Relaxed structures: Hg2SSe

Biaxial strain was applied to Hg2SSe in the (0001) plane. Positive strain is tensile. The atoms and the rest of the lattice relaxed, so that the only stress is the imposed one.

Hg2SSe (P3m1), +1% biaxial strain in the (0001) plane, relaxed in PBEsol (VASP):
{"group": "P3m1", "cell": {"a": 4.294, "c": 6.901}, "sites": [["Hg", "1a", 0, 0, 0.5097], ["Hg", "1c", "2/3", "1/3", 0.9877], ["S", "1a", 0, 0, 0.8809], ["Se", "1c", "2/3", "1/3", 0.3757]]}

Hg2SSe (P3m1), +2% biaxial strain in the (0001) plane, relaxed in PBEsol (VASP):
{"group": "P3m1", "cell": {"a": 4.337, "c": 6.841}, "sites": [["Hg", "1a", 0, 0, 0.5074], ["Hg", "1c", "2/3", "1/3", 0.9857], ["S", "1a", 0, 0, 0.8829], ["Se", "1c", "2/3", "1/3", 0.378]]}

Hg2SSe (P3m1), +3% biaxial strain in the (0001) plane, relaxed in PBEsol (VASP):
{"group": "P3m1", "cell": {"a": 4.379, "c": 6.783}, "sites": [["Hg", "1a", 0, 0, 0.5052], ["Hg", "1c", "2/3", "1/3", 0.9839], ["S", "1a", 0, 0, 0.8847], ["Se", "1c", "2/3", "1/3", 0.3802]]}

Hg2SSe (P3m1), +3% biaxial strain in the (0001) plane, other dimensions held, relaxed in PBEsol (VASP):
{"group": "P3m1", "cell": {"a": 4.379, "c": 6.963}, "sites": [["Hg", "1a", 0, 0, 0.5082], ["Hg", "1c", "2/3", "1/3", 0.9877], ["S", "1a", 0, 0, 0.8808], ["Se", "1c", "2/3", "1/3", 0.3773]]}
